Relaxed structures: Rb2CaCl2I2

Films of Rb2CaCl2I2 with (100) faces were cut to different thicknesses. Each has the bulk's composition, and bare surfaces. Indices refer to the conventional cell of the ordered crystal (I4/mmm). The in-plane lattice was held at the bulk's, and all atoms relaxed.

The (100) surface of Rb2CaCl2I2 (I4/mmm), 5.3 Å film, relaxed in HSE06:
14
Lattice="18.8116 0 0 0 5.4068 0 0 0 15.66" pbc="T T F"
I 6.283 2.703 6.323
I 12.528 2.703 6.323
Cl 9.406 0 6.422
Cl 0 0 6.468
Ca 9.406 2.703 6.567
Rb 2.518 2.703 6.963
Rb 16.293 2.703 6.963
Rb 6.887 0 8.697
Rb 11.924 0 8.697
Ca 0 0 9.093
Cl 0 2.703 9.238
Cl 9.406 2.703 9.192
I 3.123 0 9.337
I 15.689 0 9.337

The (100) surface of Rb2CaCl2I2 (I4/mmm), 5.3 Å film, relaxed in PBEsol:
14
Lattice="18.3274 0 0 0 5.32 0 0 0 15.66" pbc="T T F"
I 6.083 2.66 6.347
I 12.244 2.66 6.347
Cl 9.164 0 6.404
Cl 0 0 6.509
Ca 9.164 2.66 6.55
Rb 2.43 2.66 6.98
Rb 15.898 2.66 6.98
Rb 6.734 0 8.68
Rb 11.593 0 8.68
Ca 0 0 9.11
Cl 9.164 2.66 9.151
I 3.08 0 9.313
I 15.247 0 9.313
Cl 0 2.66 9.256

The (100) surface of Rb2CaCl2I2 (I4/mmm), 5.3 Å film, relaxed in r2SCAN:
14
Lattice="18.59 0 0 0 5.3786 0 0 0 15.66" pbc="T T F"
I 6.179 2.689 6.323
I 12.411 2.689 6.323
Cl 9.295 0 6.415
Cl 0 0 6.491
Ca 9.295 2.689 6.539
Rb 2.462 2.689 6.944
Rb 16.128 2.689 6.944
Rb 6.833 0 8.716
Rb 11.757 0 8.716
Ca 0 0 9.121
Cl 0 2.689 9.245
Cl 9.295 2.689 9.169
I 3.116 0 9.337
I 15.474 0 9.337

The (100) surface of Rb2CaCl2I2 (I4/mmm), 8.0 Å film, relaxed in HSE06:
21
Lattice="18.8116 0 0 0 5.4068 0 0 0 18.3199" pbc="T T F"
Cl 0 0 6.452
Cl 9.406 0 6.477
I 6.276 2.703 6.458
Ca 9.406 2.703 6.504
I 12.536 2.703 6.458
Rb 2.544 2.703 6.707
Rb 16.268 2.703 6.707
Ca 0 0 9.16
I 3.151 0 9.16
Rb 6.962 0 9.16
Rb 11.849 0 9.16
I 15.66 0 9.16
Cl 0 2.703 9.16
Cl 9.406 2.703 9.16
Rb 2.544 2.703 11.613
Rb 16.268 2.703 11.613
Cl 9.406 0 11.843
Ca 9.406 2.703 11.816
Cl 0 0 11.867
I 6.276 2.703 11.862
I 12.536 2.703 11.862

The (100) surface of Rb2CaCl2I2 (I4/mmm), 8.0 Å film, relaxed in PBEsol:
21
Lattice="18.3274 0 0 0 5.32 0 0 0 18.3199" pbc="T T F"
Cl 0 0 6.48
Cl 9.164 0 6.532
I 6.08 2.66 6.543
Ca 9.164 2.66 6.536
I 12.248 2.66 6.543
Rb 2.449 2.66 6.755
Rb 15.879 2.66 6.755
Ca 0 0 9.16
I 3.1 0 9.16
Rb 6.808 0 9.16
Rb 11.519 0 9.16
I 15.228 0 9.16
Cl 0 2.66 9.16
Cl 9.164 2.66 9.16
Rb 2.449 2.66 11.565
Rb 15.879 2.66 11.565
Cl 0 0 11.84
Cl 9.164 0 11.788
I 6.08 2.66 11.777
Ca 9.164 2.66 11.784
I 12.248 2.66 11.777

The (100) surface of Rb2CaCl2I2 (I4/mmm), 8.0 Å film, relaxed in r2SCAN:
21
Lattice="18.59 0 0 0 5.3786 0 0 0 18.3199" pbc="T T F"
Cl 0 0 6.453
Cl 9.295 0 6.525
I 6.176 2.689 6.478
Ca 9.295 2.689 6.509
I 12.414 2.689 6.478
Rb 2.479 2.689 6.708
Rb 16.111 2.689 6.708
Ca 0 0 9.16
I 3.137 0 9.16
Rb 6.907 0 9.16
Rb 11.684 0 9.16
I 15.453 0 9.16
Cl 0 2.689 9.16
Cl 9.295 2.689 9.16
Rb 2.479 2.689 11.612
Rb 16.111 2.689 11.612
Cl 9.295 0 11.795
I 6.176 2.689 11.841
Ca 9.295 2.689 11.811
I 12.414 2.689 11.841
Cl 0 0 11.867

The (100) surface of Rb2CaCl2I2 (I4/mmm), 10.6 Å film, relaxed in HSE06:
28
Lattice="18.8116 0 0 0 5.4068 0 0 0 20.9799" pbc="T T F"
I 6.287 2.703 6.326
I 12.524 2.703 6.326
Cl 9.406 0 6.401
Ca 9.406 2.703 6.434
Cl 0 0 6.476
Rb 2.517 2.703 6.852
Rb 16.294 2.703 6.852
Rb 6.904 0 8.872
Rb 11.907 0 8.872
Cl 9.406 2.703 9.094
Ca 0 0 9.154
Cl 0 2.703 9.208
I 3.146 0 9.275
I 15.665 0 9.275
I 6.259 2.703 11.705
I 12.552 2.703 11.705
Cl 9.406 0 11.771
Ca 9.406 2.703 11.826
Cl 0 0 11.886
Rb 2.502 2.703 12.108
Rb 16.31 2.703 12.108
Rb 6.889 0 14.128
Rb 11.923 0 14.128
Ca 0 0 14.546
Cl 9.406 2.703 14.504
Cl 0 2.703 14.579
I 3.118 0 14.654
I 15.693 0 14.654

The (100) surface of Rb2CaCl2I2 (I4/mmm), 10.6 Å film, relaxed in PBEsol:
28
Lattice="18.3274 0 0 0 5.32 0 0 0 20.9799" pbc="T T F"
Cl 9.164 0 6.406
I 6.084 2.66 6.407
Ca 9.164 2.66 6.431
I 12.243 2.66 6.407
Cl 0 0 6.577
Rb 2.44 2.66 6.968
Rb 15.888 2.66 6.968
Rb 6.766 0 8.891
Rb 11.562 0 8.891
Cl 9.164 2.66 9.059
Ca 0 0 9.226
Cl 0 2.66 9.313
I 3.097 0 9.359
I 15.231 0 9.359
I 6.067 2.66 11.621
I 12.26 2.66 11.621
Cl 9.164 0 11.667
Ca 9.164 2.66 11.754
Cl 0 0 11.921
Rb 2.398 2.66 12.089
Rb 15.929 2.66 12.089
Rb 6.724 0 14.012
Rb 11.604 0 14.012
Cl 9.164 2.66 14.403
Ca 0 0 14.549
I 3.08 0 14.573
I 15.248 0 14.573
Cl 0 2.66 14.574

The (100) surface of Rb2CaCl2I2 (I4/mmm), 10.6 Å film, relaxed in r2SCAN:
28
Lattice="18.59 0 0 0 5.3786 0 0 0 20.9799" pbc="T T F"
Cl 9.295 0 6.42
I 6.182 2.689 6.36
Ca 9.295 2.689 6.422
I 12.408 2.689 6.36
Cl 0 0 6.507
Rb 2.468 2.689 6.871
Rb 16.122 2.689 6.871
Rb 6.864 0 8.912
Rb 11.726 0 8.912
Cl 9.295 2.689 9.078
Ca 0 0 9.183
I 3.133 0 9.307
I 15.457 0 9.307
Cl 0 2.689 9.26
Cl 9.295 0 11.72
I 6.162 2.689 11.673
I 12.428 2.689 11.673
Ca 9.295 2.689 11.796
Cl 0 0 11.902
Rb 2.431 2.689 12.068
Rb 16.159 2.689 12.068
Rb 6.827 0 14.109
Rb 11.763 0 14.109
Cl 9.295 2.689 14.473
Ca 0 0 14.558
I 3.113 0 14.619
I 15.477 0 14.619
Cl 0 2.689 14.559

The (100) surface of Rb2CaCl2I2 (I4/mmm), 13.3 Å film, relaxed in HSE06:
35
Lattice="18.8116 0 0 0 5.4068 0 0 0 23.6398" pbc="T T F"
Cl 0 0 6.397
Cl 9.406 0 6.442
I 6.284 2.703 6.389
I 12.527 2.703 6.389
Ca 9.406 2.703 6.463
Rb 2.542 2.703 6.735
Rb 16.269 2.703 6.735
Rb 6.934 0 9.015
Rb 11.877 0 9.015
Ca 0 0 9.078
Cl 0 2.703 9.138
Cl 9.406 2.703 9.119
I 3.141 0 9.167
I 15.67 0 9.167
Cl 0 0 11.82
Cl 9.406 0 11.82
Rb 2.535 2.703 11.82
I 6.267 2.703 11.82
Ca 9.406 2.703 11.82
I 12.545 2.703 11.82
Rb 16.276 2.703 11.82
I 3.141 0 14.473
I 15.67 0 14.473
Cl 0 2.703 14.502
Cl 9.406 2.703 14.52
Ca 0 0 14.562
Rb 6.934 0 14.625
Rb 11.877 0 14.625
Rb 2.542 2.703 16.905
Rb 16.269 2.703 16.905
Cl 0 0 17.243
Cl 9.406 0 17.197
Ca 9.406 2.703 17.177
I 6.284 2.703 17.251
I 12.527 2.703 17.251

The (100) surface of Rb2CaCl2I2 (I4/mmm), 13.3 Å film, relaxed in PBEsol:
35
Lattice="18.3274 0 0 0 5.32 0 0 0 23.6398" pbc="T T F"
Cl 0 0 6.468
Cl 9.164 0 6.535
I 6.086 2.66 6.526
Ca 9.164 2.66 6.534
I 12.241 2.66 6.526
Rb 2.455 2.66 6.836
Rb 15.872 2.66 6.836
Ca 0 0 9.119
Rb 6.782 0 9.087
Rb 11.546 0 9.087
I 3.091 0 9.231
I 15.236 0 9.231
Cl 0 2.66 9.197
Cl 9.164 2.66 9.158
Cl 0 0 11.82
Cl 9.164 0 11.82
Rb 2.433 2.66 11.82
I 6.074 2.66 11.82
Ca 9.164 2.66 11.82
I 12.253 2.66 11.82
Rb 15.894 2.66 11.82
I 3.091 0 14.409
I 15.236 0 14.409
Cl 0 2.66 14.443
Ca 0 0 14.521
Cl 9.164 2.66 14.482
Rb 6.782 0 14.552
Rb 11.546 0 14.552
Rb 2.455 2.66 16.804
Rb 15.872 2.66 16.804
Cl 9.164 0 17.105
I 6.086 2.66 17.114
Ca 9.164 2.66 17.106
I 12.241 2.66 17.114
Cl 0 0 17.171

The (100) surface of Rb2CaCl2I2 (I4/mmm), 13.3 Å film, relaxed in r2SCAN:
35
Lattice="18.59 0 0 0 5.3786 0 0 0 23.6398" pbc="T T F"
Cl 0 0 6.412
I 6.183 2.689 6.431
I 12.408 2.689 6.431
Cl 9.295 0 6.497
Ca 9.295 2.689 6.478
Rb 2.485 2.689 6.751
Rb 16.105 2.689 6.751
Ca 0 0 9.092
Rb 6.88 0 9.057
Rb 11.71 0 9.057
Cl 9.295 2.689 9.131
I 3.129 0 9.193
I 15.461 0 9.193
Cl 0 2.689 9.163
Cl 0 0 11.82
Cl 9.295 0 11.82
Rb 2.464 2.689 11.82
I 6.167 2.689 11.82
Ca 9.295 2.689 11.82
I 12.423 2.689 11.82
Rb 16.127 2.689 11.82
I 3.129 0 14.447
I 15.461 0 14.447
Ca 0 0 14.548
Cl 0 2.689 14.477
Cl 9.295 2.689 14.508
Rb 6.88 0 14.583
Rb 11.71 0 14.583
Rb 2.485 2.689 16.889
Rb 16.105 2.689 16.889
Cl 9.295 0 17.143
Cl 0 0 17.228
I 6.183 2.689 17.209
Ca 9.295 2.689 17.162
I 12.408 2.689 17.209
